Relaxed structures: W4S3O5

In a sheet of W4S3O5, every W atom was replaced by Nb or Mo. Each began in the structure of W4S3O5, and the atoms and the in-plane lattice relaxed within its symmetry.

A sheet of Nb4S3O5, relaxed in PBEsol:
12
Lattice="6.0862 0.0528 0 -2.9638 5.316 0 0 0 16.4131" pbc="T T F"
S -1.392 4.402 6.494
O 3.129 1.773 7.05
O 0.043 1.8 7.169
O 1.579 4.441 7.169
Nb 6.039 0.08 8.125
Nb 1.564 2.683 8.157
Nb 3.005 0.11 8.269
Nb 4.513 2.702 8.269
O -1.436 4.427 9.233
O 3.044 1.822 9.378
S 0.067 1.774 9.897
S 1.614 4.433 9.897

A sheet of Mo4S3O5, relaxed in PBEsol:
12
Lattice="5.805 -0.0018 0 -2.8722 5.0447 0 0 0 16.3654" pbc="T T F"
S -1.402 4.189 6.503
O 2.95 1.659 6.991
O -0.017 1.687 7.054
O 1.458 4.223 7.054
Mo 2.902 0.029 8.194
Mo 1.492 2.506 8.195
Mo 4.343 2.507 8.194
Mo -2.87 5.043 8.191
O -1.431 4.207 9.321
O 2.888 1.695 9.386
S 0.033 1.686 9.864
S 1.483 4.181 9.864
